Monoclinic SrGeN2O8 from first principles

SrGeN2O8 was derived from SrGeP2O8 (C2/m) by replacing P by N.

Method
Structure relaxed by r2SCAN in our DFT code. Relaxed separately: the hybrid HSE06 (our DFT code) and PBEsol (our DFT code).

Computing times, on virtual CPUs of a shared AMD EPYC server
Method | k-points | One run
r2SCAN (our DFT code) | 7×7×4 | 62 s on 1 CPU
PBEsol (our DFT code) | 7×7×4 | 42 s on 1 CPU
r2SCAN+D3(BJ)-ATM (our DFT code) | 7×7×4 | 24 s on 1 CPU
HSE06 (our DFT code) | 4×4×2 | 44 s on 1 CPU
CAM-B3LYP (our DFT code) | 4×4×2 | 45 s on 1 CPU
RPA@r2SCAN (VASP) | n/a | not given
One run is the wall time to compute the 12-atom cell from scratch, at fixed geometry with those k-points, plus any analysis of its bands, orbitals and charges, which differs between methods. Semilocal runs correct the energies, forces and stresses of HSE06 (our DFT code) and CAM-B3LYP (our DFT code) for a coarse k-mesh, and a single run's time leaves them out. The RPA's time for a cell covers about twenty starts of its program, on the primitive cell and several k-meshes, which count as one run.

A machine-learned potential finds that this structure, once disturbed, distorts and gains at least 230 meV per atom. The HSE06 k-mesh is coarse, which can put its gap about 0.05 eV off.

Properties
Property | r2SCAN | HSE06 | PBEsol
Band gap (eV) | 3.45 | 5.06 | 2.69
Formation energy (eV/atom) | −0.854 | −0.755 | −0.913
Volume per atom (Å³) | 10.72 | 10.67 | 10.74
Harmonic-mean electron mass (m_e) | 0.658 | 0.716 | 0.640
Long-wavelength refractive index | 1.82 | n/a | 1.90
Highest TO phonon at Γ (cm⁻¹) | 1113 | 1151 | 1119

In r2SCAN the valence edge is mainly O p. CAM-B3LYP typically makes a semiconductor's gap 2.5 eV too wide. The hybrid CAM-B3LYP in our DFT code disagrees on the band gap, giving 8.47 eV. The machine-learned potential MACE-MPA-0 disagrees on the volume per atom, giving 11.65 Å³.

Stability
At 0 K, r2SCAN finds a vibration that is very soft or unstable. The RPA's numerical error is about 5 meV per atom in a crystal with a clear gap and 15 in one without, or at times three times that, so it doesn't resolve smaller differences. In RPA@r2SCAN (VASP), at the r2SCAN geometry, this crystal's formation energy from the elements is −0.822 eV/atom.

Structure
The crystal is monoclinic (C2/m). Its primitive cell in extended XYZ format, in Å:
12
Lattice="-2.4023 3.7141 0.111 2.4023 3.7141 0.111 0 -0.693 -7.2271" pbc="T T T"
O 0 1.517 -3.888
O 0 5.218 -3.117
O 0 1.734 -6.155
O 0 5.001 -0.85
O -1.138 3.564 -2.09
O 1.138 3.172 -4.915
O -1.138 3.172 -4.915
O 1.138 3.564 -2.09
N 0 2.286 -4.973
N 0 4.449 -2.032
Ge 0 -0.347 -3.614
Sr 0 0 0